Relaxed structures: Lu2Ni2In

Films of Lu2Ni2In with (100) faces were cut to different thicknesses. Each has the bulk's composition, and bare surfaces. The in-plane lattice was held at the bulk's, and all atoms relaxed.

The (100) surface of Lu2Ni2In (P4/mbm), 3.6 Å film, relaxed in r2SCAN:
5
Lattice="7.2584 0 0 0 3.5227 0 0 0 15.4985" pbc="T T F"
Lu 4.554 0 6.447
Ni 2.506 1.761 7.229
In 0 1.761 7.749
Ni 4.752 1.761 8.269
Lu 2.704 0 9.052

The (100) surface of Lu2Ni2In (P4/mbm), 3.6 Å film, relaxed in PBEsol:
5
Lattice="7.1933 0 0 0 3.502 0 0 0 15.4985" pbc="T T F"
Lu 4.521 0 6.453
Ni 2.489 1.751 7.217
In 0 1.751 7.749
Ni 4.704 1.751 8.281
Lu 2.672 0 9.045

The (100) surface of Lu2Ni2In (P4/mbm), 7.2 Å film, relaxed in r2SCAN:
10
Lattice="7.2584 0 0 0 3.5227 0 0 0 19.0951" pbc="T T F"
Lu 4.711 0 6.583
Ni 2.658 1.761 6.983
In 0.065 1.761 7.68
Ni 4.639 1.761 8.506
Lu 2.444 0 9.011
Lu 6.073 0 10.084
Ni 1.01 1.761 10.589
In 3.694 1.761 11.416
Ni 6.288 1.761 12.112
Lu 1.081 0 12.512

The (100) surface of Lu2Ni2In (P4/mbm), 7.2 Å film, relaxed in PBEsol:
10
Lattice="7.1933 0 0 0 3.502 0 0 0 19.0951" pbc="T T F"
Lu 4.658 0 6.588
Ni 2.632 1.751 7.01
In 0.07 1.751 7.687
Ni 4.599 1.751 8.512
Lu 2.427 0 9.025
Lu 6.023 0 10.07
Ni 1.003 1.751 10.583
In 3.667 1.751 11.408
Ni 6.229 1.751 12.085
Lu 1.062 0 12.507

The (100) surface of Lu2Ni2In (P4/mbm), 10.8 Å film, relaxed in r2SCAN:
15
Lattice="7.2584 0 0 0 3.5227 0 0 0 22.6917" pbc="T T F"
Lu 4.628 0 6.582
Ni 2.57 1.761 6.972
In 7.217 1.761 7.68
Ni 4.536 1.761 8.504
Lu 2.364 0 9.014
Lu 5.979 0 10.112
Ni 0.836 1.761 10.437
In 3.629 1.761 11.346
Ni 6.422 1.761 12.255
Lu 1.279 0 12.58
Lu 4.894 0 13.678
Ni 2.722 1.761 14.188
In 0.042 1.761 15.012
Ni 4.688 1.761 15.72
Lu 2.63 0 16.11

The (100) surface of Lu2Ni2In (P4/mbm), 10.8 Å film, relaxed in PBEsol:
15
Lattice="7.1933 0 0 0 3.502 0 0 0 22.6917" pbc="T T F"
Lu 4.59 0 6.607
Ni 2.552 1.751 7.009
In 7.162 1.751 7.707
Ni 4.504 1.751 8.529
Lu 2.346 0 9.034
Lu 5.926 0 10.118
Ni 0.835 1.751 10.45
In 3.597 1.751 11.346
Ni 6.358 1.751 12.242
Lu 1.267 0 12.573
Lu 4.848 0 13.658
Ni 2.689 1.751 14.162
In 0.031 1.751 14.985
Ni 4.641 1.751 15.683
Lu 2.603 0 16.085
